Relaxed structures: Hf3Zr2S9Se

One point defect at a time was put into Hf3Zr2S9Se: S vacancy (site 8 of 9); Zr vacancy (site 1 of 2); Zr vacancy (site 2 of 2). The perfect cell has 45 atoms. Its lattice was held, and the atoms relaxed.

Hf3Zr2S9Se (P3m1), relaxed in r2SCAN+D3(BJ):
{"group": "P3m1", "cell": {"a": 3.658, "c": 29.484}, "sites": [["Hf", "1a", 0, 0, 0.5996], ["Hf", "1a", 0, 0, 0.7982], ["Hf", "1a", 0, 0, 0.996], ["S", "1b", "1/3", "2/3", 0.1536], ["S", "1b", "1/3", "2/3", 0.352], ["S", "1b", "1/3", "2/3", 0.5514], ["S", "1b", "1/3", "2/3", 0.75], ["S", "1b", "1/3", "2/3", 0.9485], ["S", "1c", "2/3", "1/3", 0.2517], ["S", "1c", "2/3", "1/3", 0.4501], ["S", "1c", "2/3", "1/3", 0.6479], ["S", "1c", "2/3", "1/3", 0.8465], ["Se", "1c", "2/3", "1/3", 0.0508], ["Zr", "1a", 0, 0, 0.2026], ["Zr", "1a", 0, 0, 0.4011]]}

Hf3Zr2S9Se (P3m1), relaxed in rVV10:
{"group": "P3m1", "cell": {"a": 3.695, "c": 29.385}, "sites": [["Hf", "1a", 0, 0, 0.5998], ["Hf", "1a", 0, 0, 0.7981], ["Hf", "1a", 0, 0, 0.9955], ["S", "1b", "1/3", "2/3", 0.2525], ["S", "1b", "1/3", "2/3", 0.4511], ["S", "1b", "1/3", "2/3", 0.6489], ["S", "1b", "1/3", "2/3", 0.8472], ["S", "1c", "2/3", "1/3", 0.1528], ["S", "1c", "2/3", "1/3", 0.3515], ["S", "1c", "2/3", "1/3", 0.5507], ["S", "1c", "2/3", "1/3", 0.749], ["S", "1c", "2/3", "1/3", 0.9473], ["Se", "1b", "1/3", "2/3", 0.0518], ["Zr", "1a", 0, 0, 0.2027], ["Zr", "1a", 0, 0, 0.4013]]}

A neutral S vacancy (site 8 of 9) in Hf3Zr2S9Se (P3m1), 45-atom cell, spin-polarized, relaxed in r2SCAN+D3(BJ):
{"group": "P31m", "cell": {"a": 6.336, "c": 29.484}, "sites": [["Hf", "3c", 0, 0.3333, 0.7986], ["Hf", "3c", 0, "1/3", 0.5998], ["Hf", "3c", 0, 0.3823, 0.9988], ["S", "1a", 0, 0, 0.1528], ["S", "1a", 0, 0, 0.3517], ["S", "1a", 0, 0, 0.5516], ["S", "1a", 0, 0, 0.7505], ["S", "2b", "1/3", "2/3", 0.1524], ["S", "2b", "1/3", "2/3", 0.3517], ["S", "2b", "1/3", "2/3", 0.5516], ["S", "2b", "1/3", "2/3", 0.7505], ["S", "2b", "1/3", "2/3", 0.9467], ["S", "3c", 0, 0.6667, 0.2511], ["S", "3c", 0, 0.6667, 0.6481], ["S", "3c", 0, 0.6667, 0.4499], ["S", "3c", 0, 0.6673, 0.8472], ["Se", "3c", 0, 0.6944, 0.0504], ["Zr", "3c", 0, 0.3333, 0.4008], ["Zr", "3c", 0, 0.3336, 0.2021]]}

A neutral S vacancy (site 8 of 9) in Hf3Zr2S9Se (P3m1), 45-atom cell, spin-polarized, relaxed in rVV10:
{"group": "P31m", "cell": {"a": 6.399, "c": 29.385}, "sites": [["Hf", "3c", 0, 0.3333, 0.7985], ["Hf", "3c", 0, "1/3", 0.5999], ["Hf", "3c", 0, 0.3819, 0.9981], ["S", "1a", 0, 0, 0.1521], ["S", "1a", 0, 0, 0.3511], ["S", "1a", 0, 0, 0.5508], ["S", "1a", 0, 0, 0.7496], ["S", "2b", "1/3", "2/3", 0.1516], ["S", "2b", "1/3", "2/3", 0.3511], ["S", "2b", "1/3", "2/3", 0.5508], ["S", "2b", "1/3", "2/3", 0.7497], ["S", "2b", "1/3", "2/3", 0.9453], ["S", "3c", 0, 0.6667, 0.2518], ["S", "3c", 0, 0.6667, 0.6491], ["S", "3c", 0, 0.6667, 0.4508], ["S", "3c", 0, 0.6676, 0.8481], ["Se", "3c", 0, 0.6937, 0.0512], ["Zr", "3c", 0, 0.3333, 0.401], ["Zr", "3c", 0, 0.3337, 0.2022]]}

A neutral Zr vacancy (site 1 of 2) in Hf3Zr2S9Se (P3m1), 45-atom cell, relaxed in r2SCAN+D3(BJ):
44
Lattice="0 6.3364 0 -5.4875 -3.1682 0 0 0 29.4837" pbc="T T T"
Se -5.177 -0.942 1.512
Se -3.343 2.215 1.516
Se -1.506 5.397 1.5
S -3.059 4.356 4.249
S -1.461 1.237 4.892
S -5.244 1.69 5.284
Zr -3.695 -0.225 5.806
Zr -1.88 3.448 6.13
S -0.334 1.532 6.651
S -4.118 1.986 7.042
S -2.517 -1.135 7.687
S -3.977 -2.228 10.392
S -2.145 0.956 10.375
S -0.313 4.108 10.373
Zr -3.973 -0.11 11.829
Zr -0.316 -0.111 11.818
Zr -2.143 3.058 11.836
S -2.138 -1.161 13.273
S -3.973 2.001 13.274
S -0.311 2.001 13.274
S -3.759 -2.16 16.262
S -1.93 1.009 16.262
S -0.101 4.177 16.262
Hf -3.757 -0.047 17.685
Hf -0.098 -0.047 17.685
Hf -1.927 3.122 17.685
S -1.925 -1.101 19.107
S -3.754 2.067 19.107
S -0.096 2.067 19.107
S -5.383 1.09 22.121
S -1.724 1.09 22.121
S -3.553 4.259 22.121
Hf -3.551 0.035 23.543
Hf -5.38 3.204 23.543
Hf -1.722 3.204 23.543
S -5.378 -1.02 24.966
S -3.549 2.148 24.966
S -1.72 5.317 24.966
S -5.175 1.165 27.976
S -1.517 1.168 27.976
S -3.346 4.331 27.978
Hf -3.345 0.109 29.371
Hf -5.172 3.28 29.375
Hf -1.515 3.279 29.376

A neutral Zr vacancy (site 1 of 2) in Hf3Zr2S9Se (P3m1), 45-atom cell, relaxed in rVV10:
44
Lattice="0 6.3991 0 -5.5418 -3.1995 0 0 0 29.385" pbc="T T T"
Se -5.234 -0.941 1.548
Se -1.523 5.46 1.535
Se -3.38 2.244 1.552
S -3.119 4.412 4.213
S -1.495 1.253 4.86
S -5.297 1.713 5.228
Zr -3.759 -0.231 5.804
Zr -1.893 3.501 6.091
S -0.359 1.555 6.659
S -4.166 2.019 7.027
S -2.535 -1.145 7.682
S -4.005 -2.264 10.332
S -2.156 0.952 10.315
S -0.303 4.133 10.311
Zr -4.002 -0.124 11.789
Zr -0.308 -0.127 11.77
Zr -2.153 3.074 11.793
S -2.147 -1.187 13.245
S -4.002 2.007 13.247
S -0.303 2.006 13.246
S -3.791 -2.186 16.184
S -1.944 1.014 16.184
S -0.097 4.213 16.184
Hf -3.789 -0.052 17.626
Hf -0.094 -0.052 17.626
Hf -1.942 3.148 17.626
S -1.939 -1.117 19.069
S -3.786 2.082 19.069
S -0.092 2.082 19.069
S -5.437 1.104 22.022
S -1.743 1.104 22.022
S -3.59 4.303 22.022
Hf -3.588 0.039 23.464
Hf -5.435 3.238 23.464
Hf -1.74 3.238 23.464
S -5.432 -1.027 24.907
S -3.585 2.173 24.907
S -1.738 5.372 24.907
S -5.23 1.187 27.86
S -1.536 1.188 27.86
S -3.384 4.383 27.862
Hf -3.383 0.119 29.27
Hf -5.228 3.322 29.276
Hf -1.535 3.32 29.275

A neutral Zr vacancy (site 2 of 2) in Hf3Zr2S9Se (P3m1), 45-atom cell, relaxed in r2SCAN+D3(BJ):
44
Lattice="0 6.3364 0 -5.4875 -3.1682 0 0 0 29.4837" pbc="T T T"
Se -5.394 -0.982 1.496
Se -1.735 -0.982 1.496
Se -3.565 2.186 1.496
S -3.422 -1.905 4.523
S -5.243 1.266 4.521
S -1.587 1.262 4.521
Zr -5.243 -2.958 5.978
Zr -3.416 0.21 5.967
Zr -1.587 3.378 5.959
S -5.252 -0.84 7.421
S -1.579 -0.845 7.404
S -3.411 2.317 7.422
S -3.251 -1.6 10.099
S -5.157 1.347 10.744
S -1.167 1.013 11.134
Zr -2.053 3.31 11.659
Zr -3.45 -0.123 11.978
S -4.337 2.174 12.502
S -0.347 1.839 12.893
S -2.253 4.787 13.539
S -2.084 0.854 16.251
S -3.918 4.015 16.267
S -0.244 4.012 16.25
Hf -3.909 -0.206 17.686
Hf -2.08 2.961 17.679
Hf -0.252 6.129 17.674
S -3.908 1.908 19.103
S -0.252 1.907 19.103
S -2.074 5.075 19.101
S -1.912 0.993 22.112
S -3.742 4.161 22.112
S -0.083 4.161 22.112
Hf -3.739 -0.062 23.534
Hf -1.91 3.106 23.534
Hf -0.081 6.275 23.534
S -3.737 2.052 24.957
S -0.079 2.052 24.957
S -1.908 5.22 24.957
S -3.569 -2.041 27.964
S -5.398 1.127 27.964
S -1.74 1.127 27.964
Hf -5.397 -3.096 29.362
Hf -3.567 0.072 29.362
Hf -1.738 3.24 29.362

A neutral Zr vacancy (site 2 of 2) in Hf3Zr2S9Se (P3m1), 45-atom cell, relaxed in rVV10:
44
Lattice="0 6.3991 0 -5.5418 -3.1995 0 0 0 29.385" pbc="T T T"
Se -5.442 -0.996 1.523
Se -1.747 -0.996 1.523
Se -3.595 2.204 1.523
S -3.453 -1.937 4.498
S -5.292 1.267 4.497
S -1.598 1.262 4.497
Zr -5.291 -3 5.975
Zr -3.446 0.201 5.955
Zr -1.599 3.398 5.951
S -5.301 -0.86 7.43
S -1.592 -0.866 7.413
S -3.441 2.325 7.432
S -3.294 -1.635 10.051
S -5.222 1.361 10.705
S -1.18 1.035 11.066
Zr -2.098 3.336 11.647
Zr -3.472 -0.114 11.925
S -4.39 2.187 12.504
S -0.349 1.861 12.865
S -2.274 4.859 13.52
S -2.109 0.875 16.164
S -3.961 4.066 16.182
S -0.25 4.062 16.164
Hf -3.952 -0.197 17.62
Hf -2.105 3.001 17.615
Hf -0.26 6.201 17.605
S -3.951 1.938 19.055
S -0.258 1.937 19.055
S -2.099 5.137 19.053
S -1.931 1.006 22.006
S -3.778 4.206 22.006
S -0.083 4.206 22.006
Hf -3.776 -0.058 23.448
Hf -1.928 3.141 23.448
Hf -0.081 6.341 23.448
S -3.773 2.076 24.89
S -0.079 2.076 24.89
S -1.926 5.276 24.89
S -3.6 -2.066 27.84
S -5.447 1.133 27.84
S -1.752 1.134 27.84
Hf -5.446 -3.132 29.254
Hf -3.598 0.068 29.254
Hf -1.751 3.267 29.254
